Relaxed structures: In2GaP2As

In In2GaP2As, every Ga atom was replaced by B or Al. Each began in the structure of In2GaP2As, and the atoms and the lattice relaxed within its symmetry.

In2AlP2As (P-3m1), held on the lattice of In2GaP2As, relaxed in LDA (VASP):
{"group": "P-3m1", "cell": {"a": 3.782, "c": 9.361}, "sites": [["Al", "1a", 0, 0, 0], ["As", "1b", 0, 0, 0.5], ["In", "2d", "1/3", "2/3", 0.314], ["P", "2d", "1/3", "2/3", 0.8584]]}
